Relaxed structures: SnGeO4

Hydrostatic pressure was applied to SnGeO4. The atoms and the lattice relaxed at each pressure.

SnGeO4 (Cmmm), at 2.5 GPa, relaxed in PBEsol (GPAW):
{"group": "Cmmm", "cell": {"a": 6.428, "b": 6.528, "c": 3.047}, "sites": [["Ge", "2c", 0, 0.5, 0.5], ["O", "4h", 0.2073, 0, 0.5], ["O", "4i", 0, 0.3162, 0], ["Sn", "2a", 0, 0, 0]]}

SnGeO4 (Cmmm), at 5 GPa, relaxed in PBEsol (GPAW):
{"group": "Cmmm", "cell": {"a": 6.402, "b": 6.499, "c": 3.04}, "sites": [["Ge", "2c", 0, 0.5, 0.5], ["O", "4h", 0.2075, 0, 0.5], ["O", "4i", 0, 0.316, 0], ["Sn", "2a", 0, 0, 0]]}

SnGeO4 (Cmmm), at 7.5 GPa, relaxed in PBEsol (GPAW):
{"group": "Cmmm", "cell": {"a": 6.378, "b": 6.471, "c": 3.034}, "sites": [["Ge", "2c", 0, 0.5, 0.5], ["O", "4h", 0.2077, 0, 0.5], ["O", "4i", 0, 0.3158, 0], ["Sn", "2a", 0, 0, 0]]}
